Computed properties of Fe3Ni5 (R3m)

The starting structure is that of Ni (Fm-3m), with 3/8 of the Ni replaced by Fe in one ordered arrangement.

Structure relaxed by PBEsol in a DFT program. Relaxed separately: the machine-learned potential PET-OMat-S and r2SCAN.

Computing times, on virtual CPUs of a shared AMD EPYC server
Method | k-points | One run
PBEsol | 18×18×18 | 2.3 min on 8 CPUs
r2SCAN | 18×18×18 | 67 s on 16 CPUs
PET-OMat-S | n/a | under 1 s on 1 CPU
One run is the wall time to compute the 8-atom cell from scratch, at fixed geometry with those k-points, plus any analysis of its bands, orbitals and charges, which differs between methods.

The density of states is a broadened average over interpolated bands, and can be 20% or more from the value at the Fermi level itself. Bulk Fe3Ni5 was computed with parallel spins. At its relaxed geometry under PBEsol, the lower of two antiparallel starts ends within 15 meV per magnetic atom, so the true order is left open.

The crystal is trigonal (R3m). Its primitive cell in POSCAR format:
Fe3Ni5
1.0
-2.4642 0 0
1.2321 -2.134 0
1.2321 0.7113 16.2479
Fe Ni
3 5
Direct
0.7517 0.3759 0.1276
0.4973 0.2486 0.7459
0.2513 0.6257 0.877
0.0012 0.0006 0.0019
0.501 0.7505 0.2515
0.2504 0.1252 0.3756
0.9988 0.4994 0.4982
0.7483 0.8742 0.6225

At 0 K, PBEsol finds no imaginary vibration at the zone centre, though PET-OMat-S finds it unstable against strain. In PBEsol it is unstable against its elements.

Formation energy (eV/atom): PBEsol gives 0.023, PET-OMat-S gives 0.008, r2SCAN gives 0.010
Spin moment per atom (μB): PBEsol gives 1.30, r2SCAN gives 1.51
Volume per atom (Å³): PBEsol gives 10.68, PET-OMat-S gives 11.12, r2SCAN gives 11.06
Density of states at E_F (states/eV per atom): PBEsol gives 1.24, r2SCAN gives 1.01

It has no band gap in PBEsol, and the states at the Fermi level are mainly Ni d and Fe d.